Crystal record: ScAlSi (Cmcm)

The starting structure is a calculated one, made by putting other elements into a structure from the Materials Project or the Crystallography Open Database and relaxing it with the learned potential PET-OMat.

r2SCAN: meta-GGA DFT (our DFT code), gave the structure
HSE06: hybrid DFT (our DFT code), relaxed for itself

Computing times, on virtual CPUs of a shared AMD EPYC server
Method | k-points | One run
r2SCAN (our DFT code) | 10×10×6 | 37 s on 1 CPU
r2SCAN-L (VASP) | 10×10×6 | not given
rSCAN (VASP) | 10×10×6 | not given
HSE06 (our DFT code) | 8×8×5 | 48 s on 2 CPUs
One run is the wall time to compute the 6-atom cell from scratch, at fixed geometry with those k-points, plus any analysis of its bands, orbitals and charges, which differs between methods.

The plasma energy is the unscreened one, from the bands' slopes on the Fermi surface, which was sampled on a fine grid of its own, and not on the k-mesh. It is not the plasmon's energy, which is shifted by transitions between bands. Among metals that have been measured, Drude fits to optical data mostly come within 10% of such values for simple and noble metals. They are up to about 40% lower for transition metals and their compounds, and lower still for strongly correlated ones. The mean over directions is a root mean square. The resistivity is only the part that phonons cause in a perfect, ordered crystal, by the Boltzmann equation with harmonic phonons and no thermal expansion. In tests, half of 74 compounds measured 1.1 to 2 times r2SCAN's value, or 1.2 to 2.1 times PBEsol's, in part from their defects. A quarter measured more, carbides often several times as much, and a few about a third less than was computed. The mean over directions is the inverse of the mean conductivity, and is near a polycrystal's value. HSE06 tends to make a metal's bands too wide and its moments too large, so a GGA is often nearer to measurement.

Property | r2SCAN | HSE06
Formation energy (eV/atom) | −0.625 | −0.634
Volume per atom (Å³) | 17.18 | 17.18
Resistivity from phonons at 300 K (mean over directions), in μΩ cm | 16.4 | n/a
Drude plasma energy (mean over directions), in eV | 4.19 | n/a

It has no band gap in r2SCAN. It has none in HSE06 either.

At 0 K, r2SCAN finds no imaginary vibration in a supercell of 192 atoms.

{"space_group": "Cmcm (No. 63)", "abc_angstrom": [3.887, 9.688, 5.476], "angles": [90, 90, 90], "sites": [["Al", "4a", 0, 0, 0], ["Si", "4c", 0, 0.3936, 0.25], ["Sc", "4c", 0, 0.6945, 0.25]]}